Relaxed structures: HfSnS2Se2

In a sheet of HfSnS2Se2, every Hf atom was replaced by Ti, Zr or Mo. Each began in the structure of HfSnS2Se2, and the atoms and the in-plane lattice relaxed within its symmetry.

A sheet of HfSnS2Se2, relaxed in LDA (VASP):
6
Lattice="3.6336 0 0 0 6.4687 0 0 0 16.2286" pbc="T T F"
Se 0 4.314 6.505
S 1.817 1.019 6.704
Hf 0 0 8.114
Sn 1.817 3.234 8.114
S 1.817 5.449 9.524
Se 0 2.155 9.723

A sheet of HfSnS2Se2, relaxed in rev-vdW-DF2 (CP2K):
6
Lattice="3.7038 0 0 0 6.5867 0 0 0 16.2286" pbc="T T F"
Se 0 4.403 6.474
S 1.852 1.004 6.683
Hf 0 0 8.114
Sn 1.852 3.293 8.114
S 1.852 5.583 9.545
Se 0 2.183 9.755

A sheet of TiSnS2Se2, relaxed in r2SCAN (VASP):
6
Lattice="3.6082 0 0 0 6.4271 0 0 0 16.1667" pbc="T T F"
Se 0 4.342 6.492
S 1.804 0.976 6.731
Ti 0 0 8.083
Sn 1.804 3.214 8.083
S 1.804 5.451 9.436
Se 0 2.085 9.675

A sheet of TiSnS2Se2, relaxed in LDA (VASP):
6
Lattice="3.4888 0 0 0 6.3672 0 0 0 16.1667" pbc="T T F"
Se 0 4.369 6.472
S 1.744 0.975 6.723
Ti 0 0 8.083
Sn 1.744 3.184 8.083
S 1.744 5.393 9.443
Se 0 1.998 9.695

A sheet of TiSnS2Se2, relaxed in rev-vdW-DF2 (CP2K):
6
Lattice="3.5747 0 0 0 6.5 0 0 0 16.1667" pbc="T T F"
Se 0 4.462 6.441
S 1.787 0.971 6.708
Ti 0 0 8.083
Sn 1.787 3.25 8.083
S 1.787 5.529 9.459
Se 0 2.038 9.726

A sheet of ZrSnS2Se2, relaxed in r2SCAN (VASP):
6
Lattice="3.7396 0 0 0 6.6041 0 0 0 16.2374" pbc="T T F"
Se 0 4.351 6.521
S 1.87 1.058 6.711
Zr 0 0 8.119
Sn 1.87 3.302 8.119
S 1.87 5.547 9.527
Se 0 2.253 9.717

A sheet of ZrSnS2Se2, relaxed in LDA (VASP):
6
Lattice="3.6595 0 0 0 6.5014 0 0 0 16.2374" pbc="T T F"
Se 0 4.311 6.508
S 1.83 1.036 6.702
Zr 0 0 8.119
Sn 1.83 3.251 8.119
S 1.83 5.465 9.536
Se 0 2.191 9.73

A sheet of ZrSnS2Se2, relaxed in rev-vdW-DF2 (CP2K):
6
Lattice="3.734 0 0 0 6.6324 0 0 0 16.2374" pbc="T T F"
Se 0 4.407 6.478
S 1.867 1.023 6.683
Zr 0 0 8.119
Sn 1.867 3.316 8.119
S 1.867 5.61 9.555
Se 0 2.225 9.76

A sheet of MoSnS2Se2, unstable to distortion according to a learned potential, relaxed in r2SCAN (VASP):
6
Lattice="3.515 0 0 0 6.5988 0 0 0 16.1943" pbc="T T F"
Se 0 4.625 6.512
S 1.757 1.053 6.747
Mo 0 0 8.097
Sn 1.757 3.299 8.097
S 1.757 5.546 9.447
Se 0 1.974 9.682

A sheet of MoSnS2Se2, unstable to distortion according to a learned potential, relaxed in PBEsol (GPAW):
6
Lattice="3.3869 0 0 0 6.6414 0 0 0 16.1943" pbc="T T F"
Se 0 4.729 6.472
S 1.693 1.088 6.747
Mo 0 0 8.097
Sn 1.693 3.321 8.097
S 1.693 5.553 9.448
Se 0 1.912 9.722

A sheet of MoSnS2Se2, unstable to distortion according to a learned potential, relaxed in LDA (VASP):
6
Lattice="3.3527 0 0 0 6.6337 0 0 0 16.1943" pbc="T T F"
Se 0 4.739 6.473
S 1.676 1.09 6.754
Mo 0 0 8.097
Sn 1.676 3.317 8.097
S 1.676 5.543 9.44
Se 0 1.894 9.722

A sheet of MoSnS2Se2, unstable to distortion according to a learned potential, relaxed in rev-vdW-DF2 (CP2K):
6
Lattice="3.4499 0 0 0 6.7657 0 0 0 16.1943" pbc="T T F"
Se 0 4.844 6.435
S 1.725 1.081 6.738
Mo 0 0 8.097
Sn 1.725 3.383 8.097
S 1.725 5.685 9.457
Se 0 1.922 9.76

A sheet of TiSnS2Se2, held on the lattice of HfSnS2Se2, relaxed in r2SCAN (VASP):
6
Lattice="3.7127 0 0 0 6.5557 0 0 0 16.2286" pbc="T T F"
Se 0 4.413 6.563
S 1.856 0.985 6.801
Ti 0 0 8.114
Sn 1.856 3.278 8.114
S 1.856 5.571 9.428
Se 0 2.142 9.666

A sheet of TiSnS2Se2, held on the lattice of HfSnS2Se2, relaxed in PBEsol (GPAW):
6
Lattice="3.6631 0 0 0 6.5119 0 0 0 16.2286" pbc="T T F"
Se 0 4.419 6.551
S 1.832 0.976 6.796
Ti 0 0 8.114
Sn 1.832 3.256 8.114
S 1.832 5.536 9.433
Se 0 2.093 9.678

A sheet of TiSnS2Se2, held on the lattice of HfSnS2Se2, relaxed in LDA (VASP):
6
Lattice="3.6331 0 0 0 6.4689 0 0 0 16.2286" pbc="T T F"
Se 0 4.405 6.554
S 1.817 0.967 6.802
Ti 0 0 8.114
Sn 1.817 3.234 8.114
S 1.817 5.502 9.427
Se 0 2.064 9.674

A sheet of TiSnS2Se2, held on the lattice of HfSnS2Se2, relaxed in rev-vdW-DF2 (CP2K):
6
Lattice="3.704 0 0 0 6.5862 0 0 0 16.2286" pbc="T T F"
Se 0 4.49 6.517
S 1.852 0.96 6.775
Ti 0 0 8.114
Sn 1.852 3.293 8.114
S 1.852 5.627 9.453
Se 0 2.096 9.712
